Crystal record: PbSnS3 (R3m)

The starting structure is that of Bi2Te3 (R-3m), with Te replaced by S and Bi replaced by equal parts of Pb and Sn in one ordered arrangement.

The geometry is from rev-vdW-DF2 (VASP, 450 eV cutoff) under symmetry constraints.

Computing times, on virtual CPUs of a shared server
Method | k-points | One run
rev-vdW-DF2 (VASP) | 11×11×11 | 2.3 min on 2 CPUs
One run is the wall time to compute the 5-atom cell from scratch, at fixed geometry with those k-points, plus any analysis of its bands, orbitals and charges, which differs between methods.

The density of states is a broadened average over interpolated bands, and can be 20% or more from the value at the Fermi level itself. The formation energy's elemental references include the S8 molecule.

The crystal is trigonal (R3m). Its primitive cell in POSCAR format:
PbSnS3
1.0
-3.8278 0 0
1.9139 -3.315 0
0 2.21 9.6586
S Sn Pb
3 1 1
Direct
0.7943 0.5886 0.3829
0.9831 0.9663 0.9494
0.2161 0.4321 0.6482
0.5981 0.1961 0.7942
0.4084 0.8169 0.2253

Property | rev-vdW-DF2
Formation energy (eV/atom) | −0.473
Volume per atom (Å³) | 24.51
Density of states at E_F (states/eV per atom) | 0.15

It has no band gap in rev-vdW-DF2, and the states at the Fermi level are mainly S p.